Relaxed structures: CaF2

A uniaxial stress strained CaF2 along [111]. Positive strain is tensile. The atoms and the rest of the lattice relaxed, so that the only stress is the imposed one.

CaF2 (Fm-3m), -1% uniaxial strain along [111], relaxed in HSE06:
{"group": "R-3m", "cell": {"a": 3.879, "c": 9.376}, "sites": [["Ca", "3a", 0, 0, 0], ["F", "6c", 0, 0, 0.2506]]}

CaF2 (Fm-3m), -1% uniaxial strain along [111], relaxed in PBEsol:
{"group": "R-3m", "cell": {"a": 3.846, "c": 9.295}, "sites": [["Ca", "3a", 0, 0, 0], ["F", "6c", 0, 0, 0.2506]]}

CaF2 (Fm-3m), -1% uniaxial strain along [111], relaxed in r2SCAN:
{"group": "R-3m", "cell": {"a": 3.859, "c": 9.327}, "sites": [["Ca", "3a", 0, 0, 0], ["F", "6c", 0, 0, 0.2507]]}

CaF2 (Fm-3m), -0.5% uniaxial strain along [111], relaxed in HSE06:
{"group": "R-3m", "cell": {"a": 3.873, "c": 9.423}, "sites": [["Ca", "3a", 0, 0, 0], ["F", "6c", 0, 0, 0.2503]]}

CaF2 (Fm-3m), -0.5% uniaxial strain along [111], relaxed in PBEsol:
{"group": "R-3m", "cell": {"a": 3.839, "c": 9.342}, "sites": [["Ca", "3a", 0, 0, 0], ["F", "6c", 0, 0, 0.2503]]}

CaF2 (Fm-3m), -0.5% uniaxial strain along [111], relaxed in r2SCAN:
{"group": "R-3m", "cell": {"a": 3.852, "c": 9.374}, "sites": [["Ca", "3a", 0, 0, 0], ["F", "6c", 0, 0, 0.2503]]}

CaF2 (Fm-3m), +0.5% uniaxial strain along [111], relaxed in HSE06:
{"group": "R-3m", "cell": {"a": 3.86, "c": 9.518}, "sites": [["Ca", "3a", 0, 0, 0], ["F", "6c", 0, 0, 0.2498]]}

CaF2 (Fm-3m), +0.5% uniaxial strain along [111], relaxed in PBEsol:
{"group": "R-3m", "cell": {"a": 3.827, "c": 9.436}, "sites": [["Ca", "3a", 0, 0, 0], ["F", "6c", 0, 0, 0.2497]]}

CaF2 (Fm-3m), +0.5% uniaxial strain along [111], relaxed in r2SCAN:
{"group": "R-3m", "cell": {"a": 3.84, "c": 9.468}, "sites": [["Ca", "3a", 0, 0, 0], ["F", "6c", 0, 0, 0.2497]]}

CaF2 (Fm-3m), +1% uniaxial strain along [111], relaxed in HSE06:
{"group": "R-3m", "cell": {"a": 3.854, "c": 9.565}, "sites": [["Ca", "3a", 0, 0, 0], ["F", "6c", 0, 0, 0.2495]]}

CaF2 (Fm-3m), +1% uniaxial strain along [111], relaxed in PBEsol:
{"group": "R-3m", "cell": {"a": 3.82, "c": 9.483}, "sites": [["Ca", "3a", 0, 0, 0], ["F", "6c", 0, 0, 0.2495]]}

CaF2 (Fm-3m), +1% uniaxial strain along [111], relaxed in r2SCAN:
{"group": "R-3m", "cell": {"a": 3.834, "c": 9.515}, "sites": [["Ca", "3a", 0, 0, 0], ["F", "6c", 0, 0, 0.2494]]}

CaF2 (Fm-3m), +1% uniaxial strain along [111], other dimensions held, relaxed in HSE06:
{"group": "R-3m", "cell": {"a": 3.866, "c": 9.565}, "sites": [["Ca", "3a", 0, 0, 0], ["F", "6c", 0, 0, 0.2497]]}

CaF2 (Fm-3m), +1% uniaxial strain along [111], other dimensions held, relaxed in PBEsol:
{"group": "R-3m", "cell": {"a": 3.833, "c": 9.483}, "sites": [["Ca", "3a", 0, 0, 0], ["F", "6c", 0, 0, 0.2496]]}

CaF2 (Fm-3m), +1% uniaxial strain along [111], other dimensions held, relaxed in r2SCAN:
{"group": "R-3m", "cell": {"a": 3.846, "c": 9.515}, "sites": [["Ca", "3a", 0, 0, 0], ["F", "6c", 0, 0, 0.2496]]}
